Relaxed structures: NaTiAsCl

Films of NaTiAsCl with (11-20) faces were cut to different thicknesses. Each has the bulk's composition, and bare surfaces. Indices refer to the conventional cell of the ordered crystal (R3m). The in-plane lattice was held at the bulk's, and all atoms relaxed.

The (11-20) surface of NaTiAsCl (R3m), 3.5 Å film, relaxed in LDA (GPAW):
8
Lattice="7.4113 -0.005 0 -1.6418 5.8221 0 0 0 14.7464" pbc="T T F"
As 5.6 0.523 6.085
Na 3.137 3.485 6.272
Cl 0.391 4.317 6.689
Ti 6.528 2.374 7.348
Ti 5.707 5.285 7.399
Cl 1.212 1.406 8.058
Na 3.957 0.574 8.475
As 4.78 3.434 8.662

The (11-20) surface of NaTiAsCl (R3m), 5.2 Å film, relaxed in LDA (GPAW):
12
Lattice="7.4113 -0.005 0 -1.6418 5.8221 0 0 0 16.4928" pbc="T T F"
Na 3.528 3.553 5.735
Cl 0.885 3.961 5.925
As 5.395 0.691 6.133
Ti 6.679 2.558 6.921
Ti 6.449 0.097 8.246
Cl 1.015 1.489 8.246
As 4.921 3.544 8.246
Na 1.605 5.447 8.246
Ti 6.679 2.558 9.571
As 5.395 0.691 10.36
Cl 0.885 3.961 10.567
Na 3.528 3.553 10.758

The (11-20) surface of NaTiAsCl (R3m), 7.0 Å film, relaxed in LDA (GPAW):
16
Lattice="7.4113 -0.005 0 -1.6418 5.8221 0 0 0 18.2391" pbc="T T F"
Na 4.338 3.454 5.495
As 5.748 0.738 5.81
Cl -0.162 4.305 6.464
Ti 6.431 2.264 7.607
Ti 5.471 5.604 7.601
Na 1.87 5.718 7.631
Cl 1.303 1.565 8.092
As 4.67 3.574 8.744
As 5.491 0.663 9.495
Cl 0.482 4.476 10.147
Ti 6.292 2.693 10.639
Na 2.691 2.807 10.608
Ti 5.61 5.175 10.632
Cl 0.658 1.394 11.776
As 4.927 3.649 12.429
Na 5.159 0.543 12.744
